Monoclinic CaHfGa8 from first principles

This crystal was modelled from SrHfGa8 (C2/m; itself made from EuGa4 by substitution) by replacing Sr by Ca.

Method
PBEsol: plane-wave DFT (GPAW), gave the structure
PET-OMat-S: machine-learned potential, relaxed for itself

Computing times, on virtual CPUs of a shared server
Method | k-points | One run
PBEsol (GPAW) | 8×8×4 | 3.4 min on 4 CPUs
PET-OMat-S | n/a | under 1 s on 1 CPU
One run is the wall time to compute the 10-atom cell from scratch, at fixed geometry with those k-points, plus any analysis of its bands, orbitals and charges, which differs between methods.

A machine-learned potential finds that this structure, once disturbed, distorts and gains at least 32 meV per atom. The density of states is a broadened average over interpolated bands, and can be 20% or more from the value at the Fermi level itself. The k-mesh alone can make changes of about 3% in the density of states, so its trend here is hardly resolved.

Structure
The crystal is monoclinic (C2/m). Its primitive cell in extended XYZ format, in Å:
10
Lattice="5.6607 -2.3225 0.1937 5.6607 2.3225 0.1937 -3.0372 0 7.1395" pbc="T T T"
Ga 1.874 0 4.961
Ga 6.371 0 5.167
Ga -0.321 0 6.382
Ga 3.988 0 6.21
Ga 4.296 0 1.317
Ga 8.606 0 1.145
Ga 1.914 0 2.36
Ga 6.41 0 2.566
Ca -1.519 0 3.57
Hf 0 0 0

Properties
Method | Formation energy (eV/atom) | Volume per atom (Å³) | Density of states at E_F (states/eV per atom)
PBEsol | −0.200 | 19.05 | 0.34
PET-OMat-S | −0.176 | 19.83 | n/a

It has no band gap in PBEsol, and the states at the Fermi level are mainly Ga p, Hf d and Ga s.

Stability
At 0 K, PET-OMat-S finds almost no stiffness against one strain.